Relaxed structures: SnSi3

In SnSi3, one Sn atom in 9 was replaced by Ga, Sb or Er. All runs used one cell of 36 atoms, in which the atoms and the lattice relaxed.

Ga substituting for Sn in SnSi3 (P3m1), 1 in 9, relaxed in LDA (CP2K):
{"group": "R3m", "cell": {"a": 11.843, "c": 19.778}, "sites": [["Ga", "3a", 0, 0, 0.6906], ["Si", "3a", 0, 0, 0.1516], ["Si", "3a", 0, 0, 0.4845], ["Si", "3a", 0, 0, 0.8122], ["Si", "9b", 0.2086, 0.1043, 0.6406], ["Si", "9b", 0.2197, 0.1098, 0.8537], ["Si", "9b", 0.2216, 0.1108, 0.5224], ["Si", "9b", 0.2219, 0.4438, 0.9719], ["Si", "9b", 0.222, 0.4439, 0.8539], ["Si", "9b", 0.2221, 0.4442, 0.6385], ["Si", "18c", 0.0004, 0.3328, 0.4849], ["Sn", "3a", 0, 0, 0.0224], ["Sn", "3a", 0, 0, 0.3552], ["Sn", "18c", 0.0034, 0.3352, 0.3551]]}

Sb substituting for Sn in SnSi3 (P3m1), 1 in 9, relaxed in r2SCAN (VASP):
{"group": "R3m", "cell": {"a": 12.098, "c": 19.948}, "sites": [["Sb", "3a", 0, 0, 0.6873], ["Si", "3a", 0, 0, 0.1521], ["Si", "3a", 0, 0, 0.4859], ["Si", "3a", 0, 0, 0.8202], ["Si", "9b", 0.2206, 0.4412, 0.3055], ["Si", "9b", 0.2213, 0.4425, 0.5198], ["Si", "9b", 0.2215, 0.1107, 0.3054], ["Si", "9b", 0.2217, 0.1108, 0.9714], ["Si", "9b", 0.2219, 0.1109, 0.5204], ["Si", "9b", 0.2222, 0.1111, 0.1874], ["Si", "18c", 0.0001, 0.3336, 0.8192], ["Sn", "3a", 0, 0, 0.0215], ["Sn", "3a", 0, 0, 0.3555], ["Sn", "18c", 0.0004, 0.3318, 0.0222]]}

Sb substituting for Sn in SnSi3 (P3m1), 1 in 9, relaxed in PBEsol (VASP):
{"group": "R3m", "cell": {"a": 12.082, "c": 19.854}, "sites": [["Sb", "3a", 0, 0, 0.6871], ["Si", "3a", 0, 0, 0.1522], ["Si", "3a", 0, 0, 0.4867], ["Si", "3a", 0, 0, 0.8201], ["Si", "9b", 0.2202, 0.4404, 0.3057], ["Si", "9b", 0.221, 0.1105, 0.3056], ["Si", "9b", 0.2214, 0.4427, 0.519], ["Si", "9b", 0.2214, 0.1107, 0.9711], ["Si", "9b", 0.2219, 0.1109, 0.1871], ["Si", "9b", 0.222, 0.111, 0.5202], ["Si", "18c", 0.0002, 0.3328, 0.1528], ["Sn", "3a", 0, 0, 0.0214], ["Sn", "3a", 0, 0, 0.3561], ["Sn", "18c", 0.0004, 0.3314, 0.0223]]}

Sb substituting for Sn in SnSi3 (P3m1), 1 in 9, relaxed in LDA (CP2K):
{"group": "R3m", "cell": {"a": 11.957, "c": 19.657}, "sites": [["Sb", "3a", 0, 0, 0.6871], ["Si", "3a", 0, 0, 0.1519], ["Si", "3a", 0, 0, 0.4859], ["Si", "3a", 0, 0, 0.8201], ["Si", "9b", 0.22, 0.4399, 0.3059], ["Si", "9b", 0.2213, 0.1106, 0.3061], ["Si", "9b", 0.2214, 0.1107, 0.9718], ["Si", "9b", 0.2214, 0.4428, 0.5195], ["Si", "9b", 0.2219, 0.111, 0.1873], ["Si", "9b", 0.2221, 0.111, 0.5202], ["Si", "18c", 0.0001, 0.3328, 0.1523], ["Sn", "3a", 0, 0, 0.0213], ["Sn", "3a", 0, 0, 0.3555], ["Sn", "18c", 0.0004, 0.3315, 0.0219]]}
